Computed properties of MnNiZn2Te4 (Pmm2)

The starting structure is that of MgMnTe2 (P-4m2), with half of the Mn replaced by Ni and Mg replaced by Zn in one ordered arrangement.

The geometry is from PBE (VASP, 500 eV cutoff) under symmetry constraints. Single-point runs followed with TASK (GPAW). Values from the machine-learned potential PET-OMat-S follow a separate relaxation.

Computing times, on virtual CPUs of a shared server
Method | k-points | One run
PBE (VASP) | 6×3×4 | not given
TASK (GPAW) | 6×3×4 | 6.3 min on 6 CPUs
PET-OMat-S | n/a | under 1 s on 1 CPU
One run is the wall time to compute the 8-atom cell from scratch, at fixed geometry with those k-points, plus any analysis of its bands, orbitals and charges, which differs between methods.

The formation energy's elemental references include antiferromagnetic fcc Mn. The spins were started parallel, and another order may lie lower. A review of the runs doubts the spin moment per atom from PBE (VASP), as the k-mesh, or the interpolation on it, may be too coarse.

The crystal is orthorhombic (Pmm2). Its primitive cell in fractional coordinates:
a, b, c = 4.317, 8.586, 6.105 Å; α, β, γ = 90°, 90°, 90°
Mn 0.5 0 0.5094
Ni 0.5 0.5 0.49
Zn 0 0.7399 0.0001
Zn 0 0.2601 0.0001
Te 0.5 0.7358 0.7405
Te 0 0 0.2432
Te 0.5 0.2642 0.7405
Te 0 0.5 0.2761

Mn has 4 Te at 2.67 to 2.70 Å; Zn has 4 Te at 2.66 to 2.68 Å; Ni has 4 Te at 2.52 to 2.54 Å.

At 0 K, PET-OMat-S finds no imaginary vibration in a supercell of 32 atoms.

Formation energy (eV/atom): PET-OMat-S gives −0.233
Spin moment per atom (μB): TASK gives 0.85
Volume per atom (Å³): PET-OMat-S gives 28.18
Bulk modulus (GPa): PET-OMat-S gives 45

Local-orbital LDA in the program CP2K has no result, as it didn't converge within the allowed steps.